Computed properties of MnNi6In (P4/mmm)

This crystal was modelled from MnNi6Zn (P4/mmm) by replacing Zn by In.

VASP relaxed the cell in PBEsol, with PBE PAW potentials (Mn_pv, Ni, In_d), a 500 eV cutoff, Gaussian smearing of 0.1 eV. A copy was also relaxed with the machine-learned potential SevenNet-l3i5.

Computing times, on virtual CPUs of a shared Intel Xeon server
Method | k-points | One run
PBEsol (VASP) | 8×8×11 | not given
SevenNet-l3i5 | n/a | under 1 s on 1 CPU
PBEsol+DMFT (w2dynamics) | 12×8×8 | 18 min on 8 CPUs
One run is the wall time to compute the 8-atom cell from scratch, at fixed geometry with those k-points, plus any analysis of its bands, orbitals and charges, which differs between methods. DMFT's k-points and times are for primitive cells, which can have fewer atoms, and one run covers its bands and all the iterations of its loop.

The formation energy's elemental references include antiferromagnetic fcc Mn. The anisotropy is the energy with the spins across an axis, as a mean over such directions, less that with them along it. Here that axis is the crystal's main axis of symmetry. It is the spin-orbit part alone, with no dipolar or shape energy, for a perfectly ordered crystal at 0 K, from the magnetic force theorem on a finer k-mesh than the one listed (in the first method, 13×13×18). In tests on 17 metals, PBEsol gave the measured sign for 16, but came within a factor of two for only 10. Bulk MnNi6In was computed with parallel spins. At its relaxed geometry under PBEsol, one antiparallel start ends about 130 meV per magnetic atom higher, and no other order was tried.

Property | Method and value
Formation energy (eV/atom) | PBEsol gives −0.073, SevenNet-l3i5 gives −0.092
Spin moment per atom (μB) | PBEsol gives 0.63
Volume per atom (Å³) | PBEsol gives 11.62, SevenNet-l3i5 gives 11.87
Magnetocrystalline anisotropy (positive for an easy axis), in meV/atom | PBEsol gives −0.023

It has no band gap in PBEsol, and the states at the Fermi level are mainly Ni d. Dynamical mean-field theory (PBEsol+DMFT in w2dynamics; U = 6 eV and J = 0.76 eV on Mn d; U = 8.5 eV and J = 0.93 eV on Ni d) describes the paramagnet at 600 K. Such results depend on U and J. The paramagnet is a metal whose carriers scatter off the localised d electrons of Mn, so no mass enhancement is given. It has unscreened d moments of up to 3.4 μB.

At 0 K, SevenNet-l3i5 finds no imaginary vibration in a supercell of 64 atoms.

data_MnNi6In
_symmetry_space_group_name_H-M 'P4/mmm'
_symmetry_Int_Tables_number 123
_cell_length_a 5.12
_cell_length_b 5.12
_cell_length_c 3.548
_cell_angle_alpha 90
_cell_angle_beta 90
_cell_angle_gamma 90
loop_
_atom_site_label
_atom_site_fract_x
_atom_site_fract_y
_atom_site_fract_z
Mn1 0 0 0
Ni1 0 0.5 0
Ni2 0.2382 0.2382 0.5
In1 0.5 0.5 0